Relaxed structures: Pd5Pt

In Pd5Pt, every Pd atom was replaced by Li, Rh or Au. Each began in the structure of Pd5Pt, and the atoms and the lattice relaxed within its symmetry.

Pd5Pt (P4/mmm), relaxed in r2SCAN (our DFT code):
{"group": "P4/mmm", "cell": {"a": 2.765, "c": 11.748}, "sites": [["Pd", "1d", 0.5, 0.5, 0.5], ["Pd", "2g", 0, 0, 0.3332], ["Pd", "2h", 0.5, 0.5, 0.1669], ["Pt", "1a", 0, 0, 0]]}

Pd5Pt (P4/mmm), relaxed in HSEsol (our DFT code) (doubtful: it relaxed to a cell whose proportions differ from the given one's by over 8%):
{"group": "P4/mmm", "cell": {"a": 2.811, "c": 10.98}, "sites": [["Pd", "1d", 0.5, 0.5, 0.5], ["Pd", "2g", 0, 0, 0.334], ["Pd", "2h", 0.5, 0.5, 0.1679], ["Pt", "1a", 0, 0, 0]]}

Pd5Pt (P4/mmm), relaxed in WC (SIESTA):
{"group": "P4/mmm", "cell": {"a": 2.745, "c": 11.643}, "sites": [["Pd", "1d", 0.5, 0.5, 0.5], ["Pd", "2g", 0, 0, 0.3336], ["Pd", "2h", 0.5, 0.5, 0.1673], ["Pt", "1a", 0, 0, 0]]}

Li5Pt (P4/mmm), relaxed in PBEsol (our DFT code):
{"group": "P4/mmm", "cell": {"a": 3.096, "c": 10.205}, "sites": [["Li", "1d", 0.5, 0.5, 0.5], ["Li", "2g", 0, 0, 0.2881], ["Li", "2h", 0.5, 0.5, 0.1238], ["Pt", "1a", 0, 0, 0]]}

Li5Pt (P4/mmm), relaxed in HSEsol (our DFT code):
{"group": "P4/mmm", "cell": {"a": 3.102, "c": 10.244}, "sites": [["Li", "1d", 0.5, 0.5, 0.5], ["Li", "2g", 0, 0, 0.2847], ["Li", "2h", 0.5, 0.5, 0.121], ["Pt", "1a", 0, 0, 0]]}

Li5Pt (P4/mmm), relaxed in HSE06 (our DFT code):
{"group": "P4/mmm", "cell": {"a": 3.129, "c": 10.243}, "sites": [["Li", "1d", 0.5, 0.5, 0.5], ["Li", "2g", 0, 0, 0.2857], ["Li", "2h", 0.5, 0.5, 0.1216], ["Pt", "1a", 0, 0, 0]]}

Li5Pt (P4/mmm), relaxed in WC (SIESTA):
{"group": "P4/mmm", "cell": {"a": 3.103, "c": 10.185}, "sites": [["Li", "1d", 0.5, 0.5, 0.5], ["Li", "2g", 0, 0, 0.2914], ["Li", "2h", 0.5, 0.5, 0.1264], ["Pt", "1a", 0, 0, 0]]}

Rh5Pt (P4/mmm), relaxed in HSEsol (our DFT code):
{"group": "P4/mmm", "cell": {"a": 2.665, "c": 11.364}, "sites": [["Pt", "1a", 0, 0, 0], ["Rh", "1d", 0.5, 0.5, 0.5], ["Rh", "2g", 0, 0, 0.3347], ["Rh", "2h", 0.5, 0.5, 0.1734]]}

Rh5Pt (P4/mmm), relaxed in HSE06 (our DFT code):
{"group": "P4/mmm", "cell": {"a": 2.686, "c": 11.455}, "sites": [["Pt", "1a", 0, 0, 0], ["Rh", "1d", 0.5, 0.5, 0.5], ["Rh", "2g", 0, 0, 0.3347], ["Rh", "2h", 0.5, 0.5, 0.1735]]}

Au5Pt (P4/mmm), relaxed in r2SCAN (our DFT code):
{"group": "P4/mmm", "cell": {"a": 2.899, "c": 12.216}, "sites": [["Au", "1d", 0.5, 0.5, 0.5], ["Au", "2g", 0, 0, 0.3296], ["Au", "2h", 0.5, 0.5, 0.1603], ["Pt", "1a", 0, 0, 0]]}

Au5Pt (P4/mmm), relaxed in HSEsol (our DFT code):
{"group": "P4/mmm", "cell": {"a": 2.869, "c": 12.072}, "sites": [["Au", "1d", 0.5, 0.5, 0.5], ["Au", "2g", 0, 0, 0.3299], ["Au", "2h", 0.5, 0.5, 0.1608], ["Pt", "1a", 0, 0, 0]]}

Au5Pt (P4/mmm), relaxed in HSE06 (our DFT code):
{"group": "P4/mmm", "cell": {"a": 2.901, "c": 12.196}, "sites": [["Au", "1d", 0.5, 0.5, 0.5], ["Au", "2g", 0, 0, 0.3296], ["Au", "2h", 0.5, 0.5, 0.1603], ["Pt", "1a", 0, 0, 0]]}

Rh5Pt (P4/mmm), held on the lattice of Pd5Pt, relaxed in r2SCAN (our DFT code):
{"group": "P4/mmm", "cell": {"a": 2.765, "c": 11.748}, "sites": [["Pt", "1a", 0, 0, 0], ["Rh", "1d", 0.5, 0.5, 0.5], ["Rh", "2g", 0, 0, 0.3346], ["Rh", "2h", 0.5, 0.5, 0.1734]]}

Rh5Pt (P4/mmm), held on the lattice of Pd5Pt, relaxed in PBEsol (our DFT code):
{"group": "P4/mmm", "cell": {"a": 2.744, "c": 11.647}, "sites": [["Pt", "1a", 0, 0, 0], ["Rh", "1d", 0.5, 0.5, 0.5], ["Rh", "2g", 0, 0, 0.3346], ["Rh", "2h", 0.5, 0.5, 0.1728]]}

Rh5Pt (P4/mmm), held on the lattice of Pd5Pt, relaxed in HSEsol (our DFT code) (doubtful: it relaxed to a cell whose proportions differ from the given one's by over 8%):
{"group": "P4/mmm", "cell": {"a": 2.811, "c": 10.982}, "sites": [["Pt", "1a", 0, 0, 0], ["Rh", "1d", 0.5, 0.5, 0.5], ["Rh", "2g", 0, 0, 0.334], ["Rh", "2h", 0.5, 0.5, 0.1729]]}

Rh5Pt (P4/mmm), held on the lattice of Pd5Pt, relaxed in HSE06 (our DFT code) (doubtful: it relaxed to a cell whose proportions differ from the given one's by over 8%):
{"group": "P4/mmm", "cell": {"a": 2.843, "c": 11.075}, "sites": [["Pt", "1a", 0, 0, 0], ["Rh", "1d", 0.5, 0.5, 0.5], ["Rh", "2g", 0, 0, 0.3339], ["Rh", "2h", 0.5, 0.5, 0.1729]]}
